Relaxed structures: HfRuRhGa

Biaxial strain was applied to HfRuRhGa in the (001) plane. Positive strain is tensile. The atoms and the rest of the lattice relaxed, so that the only stress is the imposed one.

HfRuRhGa (F-43m), relaxed in N12 (VASP):
{"group": "F-43m", "cell": {"a": 6.207}, "sites": [["Ga", "4b", 0, 0, 0.5], ["Hf", "4a", 0, 0, 0], ["Rh", "4d", 0.25, 0.25, 0.75], ["Ru", "4c", 0.25, 0.25, 0.25]]}

HfRuRhGa (F-43m), relaxed in rev-vdW-DF2 (VASP):
{"group": "F-43m", "cell": {"a": 6.237}, "sites": [["Ga", "4b", 0, 0, 0.5], ["Hf", "4a", 0, 0, 0], ["Rh", "4c", 0.25, 0.25, 0.25], ["Ru", "4d", 0.25, 0.25, 0.75]]}

HfRuRhGa (F-43m), relaxed in SCAN (VASP):
{"group": "F-43m", "cell": {"a": 6.193}, "sites": [["Ga", "4b", 0, 0, 0.5], ["Hf", "4a", 0, 0, 0], ["Rh", "4c", 0.25, 0.25, 0.25], ["Ru", "4d", 0.25, 0.25, 0.75]]}

HfRuRhGa (F-43m), relaxed in HSEsol (our DFT code):
{"group": "F-43m", "cell": {"a": 6.178}, "sites": [["Ga", "4b", 0, 0, 0.5], ["Hf", "4a", 0, 0, 0], ["Rh", "4c", 0.25, 0.25, 0.25], ["Ru", "4d", 0.25, 0.25, 0.75]]}

HfRuRhGa (F-43m), +1.5% biaxial strain in the (001) plane, relaxed in r2SCAN (our DFT code):
{"group": "I-4m2", "cell": {"a": 4.474, "c": 6.162}, "sites": [["Ga", "2b", 0, 0, 0.5], ["Hf", "2a", 0, 0, 0], ["Rh", "2d", 0, 0.5, 0.75], ["Ru", "2c", 0, 0.5, 0.25]]}

HfRuRhGa (F-43m), +1.5% biaxial strain in the (001) plane, relaxed in PBEsol (our DFT code):
{"group": "I-4m2", "cell": {"a": 4.453, "c": 6.13}, "sites": [["Ga", "2b", 0, 0, 0.5], ["Hf", "2a", 0, 0, 0], ["Rh", "2c", 0, 0.5, 0.25], ["Ru", "2d", 0, 0.5, 0.75]]}

HfRuRhGa (F-43m), +1.5% biaxial strain in the (001) plane, relaxed in rev-vdW-DF2 (VASP):
{"group": "I-4m2", "cell": {"a": 4.476, "c": 6.163}, "sites": [["Ga", "2b", 0, 0, 0.5], ["Hf", "2a", 0, 0, 0], ["Rh", "2d", 0, 0.5, 0.75], ["Ru", "2c", 0, 0.5, 0.25]]}

HfRuRhGa (F-43m), +1.5% biaxial strain in the (001) plane, relaxed in SCAN (VASP):
{"group": "I-4m2", "cell": {"a": 4.445, "c": 6.131}, "sites": [["Ga", "2b", 0, 0, 0.5], ["Hf", "2a", 0, 0, 0], ["Rh", "2d", 0, 0.5, 0.75], ["Ru", "2c", 0, 0.5, 0.25]]}

HfRuRhGa (F-43m), +1.5% biaxial strain in the (001) plane, relaxed in HSE06 (our DFT code):
{"group": "I-4m2", "cell": {"a": 4.469, "c": 6.16}, "sites": [["Ga", "2b", 0, 0, 0.5], ["Hf", "2a", 0, 0, 0], ["Rh", "2c", 0, 0.5, 0.25], ["Ru", "2d", 0, 0.5, 0.75]]}

HfRuRhGa (F-43m), +3% biaxial strain in the (001) plane, relaxed in r2SCAN (our DFT code):
{"group": "I-4m2", "cell": {"a": 4.54, "c": 6.1}, "sites": [["Ga", "2b", 0, 0, 0.5], ["Hf", "2a", 0, 0, 0], ["Rh", "2d", 0, 0.5, 0.75], ["Ru", "2c", 0, 0.5, 0.25]]}

HfRuRhGa (F-43m), +3% biaxial strain in the (001) plane, relaxed in PBEsol (our DFT code):
{"group": "I-4m2", "cell": {"a": 4.519, "c": 6.064}, "sites": [["Ga", "2b", 0, 0, 0.5], ["Hf", "2a", 0, 0, 0], ["Rh", "2c", 0, 0.5, 0.25], ["Ru", "2d", 0, 0.5, 0.75]]}

HfRuRhGa (F-43m), +3% biaxial strain in the (001) plane, relaxed in rev-vdW-DF2 (VASP):
{"group": "I-4m2", "cell": {"a": 4.543, "c": 6.097}, "sites": [["Ga", "2b", 0, 0, 0.5], ["Hf", "2a", 0, 0, 0], ["Rh", "2d", 0, 0.5, 0.75], ["Ru", "2c", 0, 0.5, 0.25]]}

HfRuRhGa (F-43m), +3% biaxial strain in the (001) plane, relaxed in SCAN (VASP):
{"group": "I-4m2", "cell": {"a": 4.511, "c": 6.074}, "sites": [["Ga", "2b", 0, 0, 0.5], ["Hf", "2a", 0, 0, 0], ["Rh", "2d", 0, 0.5, 0.75], ["Ru", "2c", 0, 0.5, 0.25]]}

HfRuRhGa (F-43m), +3% biaxial strain in the (001) plane, relaxed in HSE06 (our DFT code):
{"group": "I-4m2", "cell": {"a": 4.535, "c": 6.101}, "sites": [["Ga", "2b", 0, 0, 0.5], ["Hf", "2a", 0, 0, 0], ["Rh", "2d", 0, 0.5, 0.75], ["Ru", "2c", 0, 0.5, 0.25]]}

HfRuRhGa (F-43m), +4.5% biaxial strain in the (001) plane, relaxed in r2SCAN (our DFT code):
{"group": "I-4m2", "cell": {"a": 4.606, "c": 6.043}, "sites": [["Ga", "2b", 0, 0, 0.5], ["Hf", "2a", 0, 0, 0], ["Rh", "2d", 0, 0.5, 0.75], ["Ru", "2c", 0, 0.5, 0.25]]}

HfRuRhGa (F-43m), +4.5% biaxial strain in the (001) plane, relaxed in PBEsol (our DFT code):
{"group": "I-4m2", "cell": {"a": 4.585, "c": 6.003}, "sites": [["Ga", "2b", 0, 0, 0.5], ["Hf", "2a", 0, 0, 0], ["Rh", "2d", 0, 0.5, 0.75], ["Ru", "2c", 0, 0.5, 0.25]]}

HfRuRhGa (F-43m), +4.5% biaxial strain in the (001) plane, relaxed in N12 (VASP):
{"group": "I-4m2", "cell": {"a": 4.586, "c": 6.004}, "sites": [["Ga", "2b", 0, 0, 0.5], ["Hf", "2a", 0, 0, 0], ["Rh", "2d", 0, 0.5, 0.75], ["Ru", "2c", 0, 0.5, 0.25]]}

HfRuRhGa (F-43m), +4.5% biaxial strain in the (001) plane, relaxed in rev-vdW-DF2 (VASP):
{"group": "I-4m2", "cell": {"a": 4.609, "c": 6.036}, "sites": [["Ga", "2b", 0, 0, 0.5], ["Hf", "2a", 0, 0, 0], ["Rh", "2d", 0, 0.5, 0.75], ["Ru", "2c", 0, 0.5, 0.25]]}

HfRuRhGa (F-43m), +4.5% biaxial strain in the (001) plane, relaxed in SCAN (VASP):
{"group": "I-4m2", "cell": {"a": 4.576, "c": 6.013}, "sites": [["Ga", "2b", 0, 0, 0.5], ["Hf", "2a", 0, 0, 0], ["Rh", "2c", 0, 0.5, 0.25], ["Ru", "2d", 0, 0.5, 0.75]]}

HfRuRhGa (F-43m), +4.5% biaxial strain in the (001) plane, relaxed in HSE06 (our DFT code):
{"group": "I-4m2", "cell": {"a": 4.601, "c": 6.051}, "sites": [["Ga", "2b", 0, 0, 0.5], ["Hf", "2a", 0, 0, 0], ["Rh", "2c", 0, 0.5, 0.25], ["Ru", "2d", 0, 0.5, 0.75]]}

HfRuRhGa (F-43m), +4.5% biaxial strain in the (001) plane, relaxed in HSEsol (our DFT code):
{"group": "I-4m2", "cell": {"a": 4.565, "c": 6.0}, "sites": [["Ga", "2b", 0, 0, 0.5], ["Hf", "2a", 0, 0, 0], ["Rh", "2d", 0, 0.5, 0.75], ["Ru", "2c", 0, 0.5, 0.25]]}

HfRuRhGa (F-43m), +4.5% biaxial strain in the (001) plane, other dimensions held, relaxed in r2SCAN (our DFT code):
{"group": "I-4m2", "cell": {"a": 4.606, "c": 6.233}, "sites": [["Ga", "2b", 0, 0, 0.5], ["Hf", "2a", 0, 0, 0], ["Rh", "2d", 0, 0.5, 0.75], ["Ru", "2c", 0, 0.5, 0.25]]}

HfRuRhGa (F-43m), +4.5% biaxial strain in the (001) plane, other dimensions held, relaxed in PBEsol (our DFT code):
{"group": "I-4m2", "cell": {"a": 4.585, "c": 6.205}, "sites": [["Ga", "2b", 0, 0, 0.5], ["Hf", "2a", 0, 0, 0], ["Rh", "2d", 0, 0.5, 0.75], ["Ru", "2c", 0, 0.5, 0.25]]}

HfRuRhGa (F-43m), +4.5% biaxial strain in the (001) plane, other dimensions held, relaxed in rev-vdW-DF2 (VASP):
{"group": "I-4m2", "cell": {"a": 4.609, "c": 6.237}, "sites": [["Ga", "2b", 0, 0, 0.5], ["Hf", "2a", 0, 0, 0], ["Rh", "2d", 0, 0.5, 0.75], ["Ru", "2c", 0, 0.5, 0.25]]}

HfRuRhGa (F-43m), +4.5% biaxial strain in the (001) plane, other dimensions held, relaxed in SCAN (VASP):
{"group": "I-4m2", "cell": {"a": 4.576, "c": 6.193}, "sites": [["Ga", "2b", 0, 0, 0.5], ["Hf", "2a", 0, 0, 0], ["Rh", "2c", 0, 0.5, 0.25], ["Ru", "2d", 0, 0.5, 0.75]]}

HfRuRhGa (F-43m), +4.5% biaxial strain in the (001) plane, other dimensions held, relaxed in HSE06 (our DFT code):
{"group": "I-4m2", "cell": {"a": 4.601, "c": 6.226}, "sites": [["Ga", "2b", 0, 0, 0.5], ["Hf", "2a", 0, 0, 0], ["Rh", "2c", 0, 0.5, 0.25], ["Ru", "2d", 0, 0.5, 0.75]]}
